Relaxed structures: SnO2

In SnO2, every Sn atom was replaced by Ti or Ge. Each began in the structure of SnO2, and the atoms and the lattice relaxed within its symmetry.

TiO2 (P42/mnm), held on the lattice of SnO2, relaxed in PBEsol (GPAW):
{"group": "P4_2/mnm", "cell": {"a": 4.762, "c": 3.206}, "sites": [["O", "4g", 0.1903, 0.1903, 0.5], ["Ti", "2a", 0, 0, 0]]}
